Relaxed structures: BiSbTe3

Sheets with different numbers of (001) layers were taken from layered BiSbTe3, stacked as in the bulk. Indices refer to the conventional cell of the ordered crystal (P2/m). On the hexagonal axes of the simpler crystal in which Sb and Bi aren't told apart, (001) is of the type {0001}. Each sheet stands free in vacuum, and its atoms and in-plane lattice relaxed.

BiSbTe3 (P2/m), relaxed in PBE+D3(BJ) (GPAW):
{"group": "P2/m", "cell": {"a": 7.496, "b": 4.318, "c": 10.335, "beta": 103.99}, "sites": [["Bi", "2n", 0.1018, 0.5, 0.7991], ["Sb", "2m", 0.3999, 0, 0.1957], ["Te", "1a", 0, 0, 0], ["Te", "1e", 0.5, 0.5, 0], ["Te", "2m", 0.2191, 0, 0.6261], ["Te", "2n", 0.2971, 0.5, 0.3656]]}
